Relaxed structures: Ti7NiSi8

Hydrostatic pressure was applied to Ti7NiSi8. The atoms and the lattice relaxed at each pressure.

Ti7NiSi8 (Cm), at 4 GPa, relaxed in PBE (VASP):
{"group": "Cm", "cell": {"a": 9.856, "b": 7.181, "c": 6.477, "beta": 90.17}, "sites": [["Ni", "2a", 0.3136, 0, 0.1639], ["Si", "2a", 0.0497, 0.5, 0.0457], ["Si", "2a", 0.0499, 0, 0.0467], ["Si", "2a", 0.4437, 0.5, 0.5434], ["Si", "2a", 0.4509, 0, 0.5434], ["Si", "4b", 0.2012, 0.2468, 0.9654], ["Si", "4b", 0.3018, 0.244, 0.4474], ["Ti", "2a", 0.1847, 0, 0.6792], ["Ti", "2a", 0.1906, 0.5, 0.6832], ["Ti", "2a", 0.3105, 0.5, 0.1788], ["Ti", "4b", 0.0596, 0.2479, 0.3236], ["Ti", "4b", 0.4406, 0.2507, 0.8213]]}

Ti7NiSi8 (Cm), at 8 GPa, relaxed in PBE (VASP):
{"group": "Cm", "cell": {"a": 9.789, "b": 7.139, "c": 6.403, "beta": 90.23}, "sites": [["Ni", "2a", 0.3142, 0, 0.1683], ["Si", "2a", 0.0498, 0.5, 0.0454], ["Si", "2a", 0.05, 0, 0.0467], ["Si", "2a", 0.4437, 0.5, 0.543], ["Si", "2a", 0.4505, 0, 0.543], ["Si", "4b", 0.2013, 0.2464, 0.9654], ["Si", "4b", 0.3016, 0.2444, 0.4471], ["Ti", "2a", 0.1847, 0, 0.6781], ["Ti", "2a", 0.1906, 0.5, 0.6823], ["Ti", "2a", 0.3105, 0.5, 0.1779], ["Ti", "4b", 0.0594, 0.2479, 0.3237], ["Ti", "4b", 0.4406, 0.2505, 0.8214]]}

Ti7NiSi8 (Cm), at 12 GPa, relaxed in PBE (VASP):
{"group": "Cm", "cell": {"a": 9.727, "b": 7.099, "c": 6.338, "beta": 90.28}, "sites": [["Ni", "2a", 0.1856, 0.5, 0.8299], ["Si", "2a", 0.0497, 0.5, 0.4571], ["Si", "2a", 0.0563, 0, 0.457], ["Si", "2a", 0.45, 0.5, 0.9535], ["Si", "2a", 0.4502, 0, 0.9544], ["Si", "4b", 0.1985, 0.2553, 0.5531], ["Si", "4b", 0.2986, 0.2538, 0.0346], ["Ti", "2a", 0.1896, 0, 0.8227], ["Ti", "2a", 0.3093, 0, 0.3182], ["Ti", "2a", 0.315, 0.5, 0.3227], ["Ti", "4b", 0.0594, 0.2496, 0.1784], ["Ti", "4b", 0.4407, 0.2522, 0.6761]]}

Ti7NiSi8 (Cm), at 16 GPa, relaxed in PBE (VASP):
{"group": "Cm", "cell": {"a": 9.67, "b": 7.064, "c": 6.278, "beta": 90.32}, "sites": [["Ni", "2a", 0.1857, 0.5, 0.829], ["Si", "2a", 0.0498, 0.5, 0.4571], ["Si", "2a", 0.0563, 0, 0.4571], ["Si", "2a", 0.4499, 0.5, 0.9534], ["Si", "2a", 0.4502, 0, 0.9544], ["Si", "4b", 0.1986, 0.2551, 0.5534], ["Si", "4b", 0.2986, 0.2539, 0.0346], ["Ti", "2a", 0.1896, 0, 0.8232], ["Ti", "2a", 0.3092, 0, 0.3187], ["Ti", "2a", 0.3148, 0.5, 0.3233], ["Ti", "4b", 0.0593, 0.2497, 0.1781], ["Ti", "4b", 0.4408, 0.2521, 0.6758]]}
